Relaxed structures: LaZrBi

In LaZrBi, a fraction x of the Bi atoms was replaced by Pb. Every composition used one cell of 12 atoms with 4 of these sites, and the atoms and the lattice relaxed.

LaZrBi (P4/nmm), relaxed in r2SCAN (our DFT code):
{"group": "P4/nmm", "origin": 2, "cell": {"a": 4.501, "c": 8.758}, "sites": [["Bi", "2c", 0.25, 0.25, 0.2488], ["La", "2c", 0.25, 0.25, 0.6488], ["Zr", "2a", 0.25, 0.75, 0]]}

LaZrBi (P4/nmm), relaxed in PBEsol (our DFT code):
{"group": "P4/nmm", "origin": 2, "cell": {"a": 4.437, "c": 8.646}, "sites": [["Bi", "2c", 0.25, 0.25, 0.2486], ["La", "2c", 0.25, 0.25, 0.647], ["Zr", "2a", 0.25, 0.75, 0]]}

LaZrBi (P4/nmm), relaxed in GAM (VASP):
{"group": "P4/nmm", "origin": 2, "cell": {"a": 4.574, "c": 8.746}, "sites": [["Bi", "2c", 0.25, 0.25, 0.2511], ["La", "2c", 0.25, 0.25, 0.6581], ["Zr", "2a", 0.25, 0.75, 0]]}

LaZrBi (P4/nmm), relaxed in HSE06 (our DFT code):
{"group": "P4/nmm", "origin": 2, "cell": {"a": 4.488, "c": 8.702}, "sites": [["Bi", "2c", 0.25, 0.25, 0.249], ["La", "2c", 0.25, 0.25, 0.6499], ["Zr", "2a", 0.25, 0.75, 0]]}

La4Zr4Bi3Pb (I4mm), relaxed in PBEsol (our DFT code):
{"group": "I4mm", "cell": {"a": 6.29, "c": 17.27}, "sites": [["Bi", "2a", 0, 0, 0.6255], ["Bi", "4b", 0, 0.5, 0.3748], ["La", "2a", 0, 0, 0.4247], ["La", "2a", 0, 0, 0.9256], ["La", "4b", 0, 0.5, 0.0752], ["Pb", "2a", 0, 0, 0.1248], ["Zr", "8c", 0.249, 0.249, 0.2499]]}

La4Zr4Bi3Pb (I4mm), relaxed in HSE06 (our DFT code):
{"group": "I4mm", "cell": {"a": 6.369, "c": 17.382}, "sites": [["Bi", "2a", 0, 0, 0.6254], ["Bi", "4b", 0, 0.5, 0.3749], ["La", "2a", 0, 0, 0.4228], ["La", "2a", 0, 0, 0.9236], ["La", "4b", 0, 0.5, 0.0772], ["Pb", "2a", 0, 0, 0.1245], ["Zr", "8c", 0.2492, 0.2492, 0.2498]]}

La2Zr2BiPb (Imma), relaxed in PBEsol (our DFT code):
{"group": "Imma", "cell": {"a": 6.296, "b": 6.3, "c": 17.282}, "sites": [["Bi", "4e", 0, 0.25, 0.8749], ["La", "4e", 0, 0.25, 0.077], ["La", "4e", 0, 0.25, 0.5759], ["Pb", "4e", 0, 0.25, 0.3756], ["Zr", "8g", 0.25, 0.0021, 0.25]]}

La2Zr2BiPb (Imma), relaxed in HSE06 (our DFT code):
{"group": "Imma", "cell": {"a": 6.386, "b": 6.388, "c": 17.389}, "sites": [["Bi", "4e", 0, 0.25, 0.8747], ["La", "4e", 0, 0.25, 0.0794], ["La", "4e", 0, 0.25, 0.5783], ["Pb", "4e", 0, 0.25, 0.3757], ["Zr", "8g", 0.25, 0.0017, 0.25]]}

La4Zr4BiPb3 (I4mm), relaxed in PBEsol (our DFT code):
{"group": "I4mm", "cell": {"a": 6.307, "c": 17.273}, "sites": [["Bi", "2a", 0, 0, 0.875], ["La", "2a", 0, 0, 0.0787], ["La", "2a", 0, 0, 0.5774], ["La", "4b", 0, 0.5, 0.4229], ["Pb", "2a", 0, 0, 0.3758], ["Pb", "4b", 0, 0.5, 0.1244], ["Zr", "8c", 0.2489, 0.2489, 0.2496]]}

La4Zr4BiPb3 (I4mm), relaxed in HSE06 (our DFT code):
{"group": "I4mm", "cell": {"a": 6.397, "c": 17.42}, "sites": [["Bi", "2a", 0, 0, 0.8743], ["La", "2a", 0, 0, 0.0816], ["La", "2a", 0, 0, 0.5797], ["La", "4b", 0, 0.5, 0.4206], ["Pb", "2a", 0, 0, 0.3756], ["Pb", "4b", 0, 0.5, 0.1249], ["Zr", "8c", 0.2489, 0.2489, 0.2495]]}

LaZrPb (P4/nmm), relaxed in r2SCAN (our DFT code):
{"group": "P4/nmm", "origin": 2, "cell": {"a": 4.528, "c": 8.785}, "sites": [["La", "2c", 0.25, 0.25, 0.3382], ["Pb", "2c", 0.25, 0.25, 0.7495], ["Zr", "2a", 0.25, 0.75, 0]]}

LaZrPb (P4/nmm), relaxed in PBEsol (our DFT code):
{"group": "P4/nmm", "origin": 2, "cell": {"a": 4.46, "c": 8.647}, "sites": [["La", "2c", 0.25, 0.25, 0.3435], ["Pb", "2c", 0.25, 0.25, 0.7492], ["Zr", "2a", 0.25, 0.75, 0]]}

LaZrPb (P4/nmm), relaxed in vdW-DF3-opt1 (Quantum ESPRESSO):
{"group": "P4/nmm", "origin": 2, "cell": {"a": 4.466, "c": 8.665}, "sites": [["La", "2c", 0.25, 0.25, 0.6562], ["Pb", "2c", 0.25, 0.25, 0.2523], ["Zr", "2a", 0.25, 0.75, 0]]}

LaZrPb (P4/nmm), relaxed in GAM (VASP):
{"group": "P4/nmm", "origin": 2, "cell": {"a": 4.599, "c": 8.823}, "sites": [["La", "2c", 0.25, 0.25, 0.336], ["Pb", "2c", 0.25, 0.25, 0.7466], ["Zr", "2a", 0.25, 0.75, 0]]}

LaZrPb (P4/nmm), relaxed in HSE06 (our DFT code):
{"group": "P4/nmm", "origin": 2, "cell": {"a": 4.523, "c": 8.753}, "sites": [["La", "2c", 0.25, 0.25, 0.6621], ["Pb", "2c", 0.25, 0.25, 0.2493], ["Zr", "2a", 0.25, 0.75, 0]]}
